Relaxed structures: GaAl2P3

In GaAl2P3, every P atom was replaced by N, As or Sb. Each began in the structure of GaAl2P3, and the atoms and the lattice relaxed within its symmetry.

GaAl2As3 (P3m1), held on the lattice of GaAl2P3, relaxed in PBEsol (VASP):
{"group": "P3m1", "cell": {"a": 3.862, "c": 9.457}, "sites": [["Al", "1b", "1/3", "2/3", 0.9995], ["Al", "1c", "2/3", "1/3", 0.3335], ["As", "1a", 0, 0, 0.9165], ["As", "1b", "1/3", "2/3", 0.25], ["As", "1c", "2/3", "1/3", 0.5837], ["Ga", "1a", 0, 0, 0.6668]]}
